Relaxed structures: InGa3Al2As6

One point defect at a time was put into InGa3Al2As6: Al vacancy (site 1 of 2); Ga vacancy (site 2 of 3); As vacancy (site 2 of 6). The perfect cell has 48 atoms. Its lattice was held, and the atoms relaxed.

InGa3Al2As6 (Pm), relaxed in r2SCAN:
{"group": "Pm", "cell": {"a": 7.038, "b": 4.06, "c": 9.95, "beta": 90.04}, "sites": [["Al", "1a", 0.3367, 0, 0.3265], ["Al", "1b", 0.8305, 0.5, 0.3331], ["As", "1a", 0.3486, 0, 0.5723], ["As", "1a", 0.667, 0, 0.9155], ["As", "1a", 0.9986, 0, 0.2552], ["As", "1b", 0.1655, 0.5, 0.9303], ["As", "1b", 0.5022, 0.5, 0.2462], ["As", "1b", 0.8188, 0.5, 0.5798], ["Ga", "1a", 0.6667, 0, 0.6668], ["Ga", "1a", 0.9969, 0, 0.0069], ["Ga", "1b", 0.5024, 0.5, 0.9996], ["In", "1b", 0.1661, 0.5, 0.6677]]}

InGa3Al2As6 (Pm), relaxed in PBEsol:
{"group": "Pm", "cell": {"a": 7.024, "b": 4.055, "c": 9.932, "beta": 90.01}, "sites": [["Al", "1a", 0.3366, 0, 0.3264], ["Al", "1b", 0.8305, 0.5, 0.3332], ["As", "1a", 0.3487, 0, 0.5726], ["As", "1a", 0.667, 0, 0.9157], ["As", "1a", 0.9984, 0, 0.255], ["As", "1b", 0.1654, 0.5, 0.93], ["As", "1b", 0.5021, 0.5, 0.246], ["As", "1b", 0.8188, 0.5, 0.5803], ["Ga", "1a", 0.667, 0, 0.6673], ["Ga", "1a", 0.9969, 0, 0.0067], ["Ga", "1b", 0.5024, 0.5, 0.9993], ["In", "1b", 0.1661, 0.5, 0.6676]]}

A neutral Al vacancy (site 1 of 2) in InGa3Al2As6 (Pm), 48-atom cell, relaxed in r2SCAN:
47
Lattice="-7.0375 8.1197 -0.0022 -7.0375 -8.1197 -0.0022 -7.0344 0 9.9482" pbc="T T T"
Ga -10.537 -2.029 -0.001
Ga -10.537 2.029 -0.001
As -5.865 -6.102 0.718
As -5.869 -2.024 0.672
As -5.869 2.024 0.672
As -5.865 6.102 0.718
As -9.386 -4.071 0.819
As -2.352 0 0.822
As -9.386 4.071 0.819
As -9.392 0 0.857
Ga -9.374 -4.066 3.301
In -5.872 -2.035 3.281
Ga -16.405 0 3.302
In -5.872 2.035 3.281
Ga -9.374 4.066 3.301
In -12.838 -1.918 3.355
Ga -9.456 0 3.36
In -12.838 1.918 3.355
As -8.284 -6.093 4.173
As -11.618 -4.048 4.244
As -8.311 -2.028 4.175
As -4.58 0 4.247
As -8.311 2.028 4.175
As -11.618 4.048 4.244
As -8.284 6.093 4.173
As -11.573 0 4.627
Al -15.252 -2.008 6.64
Al -8.278 -2.034 6.645
Al -15.252 2.008 6.64
Al -8.278 2.034 6.645
Al -11.691 -4.015 6.701
Al -18.759 0 6.699
Al -11.691 4.015 6.701
As -14.088 -4.061 7.407
As -10.605 -1.935 7.422
As -14.043 0 7.375
As -7.065 0 7.399
As -10.605 1.935 7.422
As -14.088 4.061 7.407
As -17.578 -2.034 7.493
As -17.578 2.034 7.493
Ga -14.086 0 9.821
Ga -14.094 -4.065 9.879
Ga -10.54 -2.013 9.864
Ga -7.056 0 9.873
Ga -10.54 2.013 9.864
Ga -14.094 4.065 9.879

A neutral Al vacancy (site 1 of 2) in InGa3Al2As6 (Pm), 48-atom cell, relaxed in PBEsol:
47
Lattice="-7.0243 8.111 -0.0005 -7.0243 -8.111 -0.0005 -7.0235 0 9.9316" pbc="T T T"
Ga -10.517 -2.025 0.002
Ga -10.517 2.025 0.002
As -5.85 -6.101 0.733
As -5.861 -2.02 0.665
As -5.861 2.02 0.665
As -5.85 6.101 0.733
As -9.373 -4.076 0.805
As -2.349 0 0.814
As -9.373 4.076 0.805
As -9.376 0 0.863
Ga -9.357 -4.067 3.283
In -5.871 -2.035 3.271
Ga -16.37 0 3.293
In -5.871 2.035 3.271
Ga -9.357 4.067 3.283
In -12.797 -1.873 3.369
Ga -9.479 0 3.37
In -12.797 1.873 3.369
As -8.263 -6.089 4.167
As -11.602 -4.034 4.235
As -8.313 -2.027 4.167
As -4.576 0 4.232
As -8.313 2.027 4.167
As -11.602 4.034 4.235
As -8.263 6.089 4.167
As -11.553 0 4.792
Al -15.205 -1.989 6.638
Al -8.283 -2.036 6.642
Al -15.205 1.989 6.638
Al -8.283 2.036 6.642
Al -11.657 -3.996 6.697
Al -18.723 0 6.691
Al -11.657 3.996 6.697
As -13.916 0 7.324
As -14.059 -4.06 7.396
As -10.63 -1.856 7.375
As -7.059 0 7.381
As -10.63 1.856 7.375
As -14.059 4.06 7.396
As -17.535 -2.035 7.48
As -17.535 2.035 7.48
Ga -10.526 -2.003 9.829
Ga -14.067 0 9.788
Ga -10.526 2.003 9.829
Ga -14.068 -4.066 9.868
Ga -7.043 0 9.854
Ga -14.068 4.066 9.868

A neutral Ga vacancy (site 2 of 3) in InGa3Al2As6 (Pm), 48-atom cell, relaxed in r2SCAN:
47
Lattice="-7.0375 8.1197 -0.0022 -7.0375 -8.1197 -0.0022 -7.0344 0 9.9482" pbc="T T T"
Ga -3.48 -2.065 0.018
Ga -10.518 -1.995 0.016
Ga -3.514 2.03 0.013
As -12.718 2.03 0.577
As -5.875 -2.041 0.693
As -5.895 2.03 0.688
As -5.875 6.101 0.693
As -9.358 -4.069 0.841
As -2.32 0.009 0.844
As -9.451 0.086 0.799
As -9.451 3.974 0.799
In -12.877 2.03 3.194
Ga -9.371 -4.065 3.314
In -12.898 -2.022 3.301
In -5.86 -2.037 3.303
Ga -16.409 0.005 3.311
Ga -9.384 -0.001 3.254
In -5.877 2.03 3.301
Ga -9.384 4.061 3.254
As -8.285 -6.09 4.193
As -8.307 -2.03 4.179
As -8.326 2.03 4.173
As -8.307 6.089 4.179
As -11.615 -4.063 4.255
As -11.616 0.018 4.252
As -4.578 0.003 4.258
As -11.616 4.042 4.252
Al -15.279 -2.033 6.643
Al -8.242 -2.027 6.645
Al -8.23 2.03 6.633
Al -11.687 -4.095 6.727
Al -18.725 0.036 6.725
Al -11.715 0.001 6.707
Al -15.304 2.03 6.693
Al -11.715 4.059 6.707
As -14.084 -4.059 7.402
As -14.093 -0.004 7.42
As -7.047 -0.001 7.404
As -14.093 4.064 7.42
As -17.589 -2.03 7.502
As -10.551 -2.03 7.504
As -10.545 2.03 7.503
As -17.597 2.03 7.608
Ga -14.056 -8.075 9.879
Ga -14.056 -4.104 9.879
Ga -14.16 -0.003 9.898
Ga -14.16 4.062 9.898

A neutral Ga vacancy (site 2 of 3) in InGa3Al2As6 (Pm), 48-atom cell, relaxed in PBEsol:
47
Lattice="-7.0243 8.111 -0.0005 -7.0243 -8.111 -0.0005 -7.0235 0 9.9316" pbc="T T T"
Ga -3.464 -2.073 0.028
Ga -10.488 -1.983 0.028
Ga -3.504 2.028 0.019
As -12.613 2.028 0.542
As -5.863 -2.035 0.695
As -5.888 2.028 0.685
As -5.863 6.09 0.695
As -9.332 -4.061 0.838
As -2.308 0.006 0.839
As -9.477 0.155 0.765
As -9.477 3.901 0.765
Ga -9.365 0.001 3.218
In -12.853 2.028 3.166
Ga -9.365 4.055 3.218
Ga -9.347 -4.062 3.304
In -12.873 -2.023 3.299
In -5.849 -2.032 3.3
Ga -16.371 0.007 3.303
In -5.87 2.028 3.292
As -8.262 -6.083 4.189
As -8.293 -2.019 4.165
As -11.588 0.023 4.24
As -8.316 2.028 4.159
As -11.588 4.033 4.24
As -8.293 6.074 4.165
As -11.586 -4.064 4.259
As -4.561 0.008 4.259
Al -15.258 -2.032 6.632
Al -8.234 -2.023 6.632
Al -8.215 2.028 6.622
Al -11.66 -4.111 6.733
Al -11.701 0.001 6.698
Al -18.685 0.055 6.733
Al -15.302 2.028 6.698
Al -11.701 4.055 6.698
As -14.059 -4.054 7.395
As -14.077 -0.003 7.412
As -7.035 -0.001 7.396
As -14.077 4.059 7.412
As -17.563 -2.025 7.497
As -10.539 -2.03 7.497
As -10.53 2.028 7.494
As -17.575 2.028 7.717
Ga -14.015 -8.054 9.872
Ga -14.015 -4.112 9.872
Ga -14.155 -0.005 9.891
Ga -14.155 4.06 9.891

A neutral As vacancy (site 2 of 6) in InGa3Al2As6 (Pm), 48-atom cell, relaxed in r2SCAN:
47
Lattice="-7.0375 8.1197 -0.0022 -7.0375 -8.1197 -0.0022 -7.0344 0 9.9482" pbc="T T T"
Ga -3.53 -2.037 0.008
Ga -3.53 2.037 0.008
Ga -10.55 -2.016 0.053
Ga -10.55 2.016 0.053
As -5.924 -1.95 0.601
As -5.924 1.95 0.601
As -5.889 -6.083 0.703
As -5.889 6.083 0.703
As -2.361 0 0.847
As -9.384 -4.07 0.859
As -9.381 0 0.856
As -9.384 4.07 0.859
In -5.88 -1.995 3.231
In -5.88 1.995 3.231
Ga -9.379 -4.073 3.345
In -12.894 -2.039 3.311
Ga -16.415 0 3.321
Ga -9.389 0 3.324
In -12.894 2.039 3.311
Ga -9.379 4.073 3.345
As -11.631 -4.098 4.24
As -15.321 -1.997 4.239
As -8.304 -2.032 4.18
As -15.321 1.997 4.239
As -8.304 2.032 4.18
As -11.631 4.098 4.24
As -11.637 0 4.263
As -4.585 0 4.255
Al -8.227 -2.035 6.63
Al -8.227 2.035 6.63
Al -11.657 -4.073 6.691
Al -15.187 -1.965 6.702
Al -18.722 0 6.704
Al -11.803 0 6.685
Al -15.187 1.965 6.702
Al -11.657 4.073 6.691
As -14.043 -4.04 7.431
As -7.03 0 7.423
As -14.043 4.04 7.431
As -17.519 -2.004 7.533
As -10.55 -2.011 7.491
As -17.519 2.004 7.533
As -10.55 2.011 7.491
Ga -14.25 0 9.46
Ga -14.084 -4.04 9.906
Ga -7.072 0 9.899
Ga -14.084 4.04 9.906

A neutral As vacancy (site 2 of 6) in InGa3Al2As6 (Pm), 48-atom cell, relaxed in PBEsol:
47
Lattice="-7.0243 8.111 -0.0005 -7.0243 -8.111 -0.0005 -7.0235 0 9.9316" pbc="T T T"
Ga -3.528 -2.035 0.005
Ga -3.528 2.035 0.005
Ga -10.531 -2.016 0.058
Ga -10.531 2.016 0.058
As -5.922 -1.939 0.591
As -5.922 1.939 0.591
As -5.881 -6.077 0.704
As -5.881 6.077 0.704
As -2.361 0 0.842
As -9.367 -4.07 0.861
As -9.358 0 0.852
As -9.367 4.07 0.861
In -5.872 -1.985 3.221
In -5.872 1.985 3.221
Ga -9.361 -4.079 3.344
In -12.876 -2.036 3.308
Ga -16.376 0 3.315
Ga -9.368 0 3.321
In -12.876 2.036 3.308
Ga -9.361 4.079 3.344
As -11.616 -4.098 4.226
As -8.29 -2.033 4.168
As -4.573 0 4.247
As -8.29 2.033 4.168
As -11.616 4.098 4.226
As -15.291 -1.989 4.252
As -11.619 0 4.259
As -15.291 1.989 4.252
Al -8.219 -2.036 6.617
Al -8.219 2.036 6.617
Al -11.63 -4.077 6.682
Al -15.113 -1.901 6.724
Al -18.682 0 6.704
Al -11.844 0 6.686
Al -15.113 1.901 6.724
Al -11.63 4.077 6.682
As -14.018 -4.028 7.418
As -7.019 0 7.411
As -14.018 4.028 7.418
As -17.465 -1.998 7.527
As -10.547 -1.998 7.474
As -17.465 1.998 7.527
As -10.547 1.998 7.474
Ga -14.231 0 9.415
Ga -14.062 -4.037 9.888
Ga -7.065 0 9.883
Ga -14.062 4.037 9.888
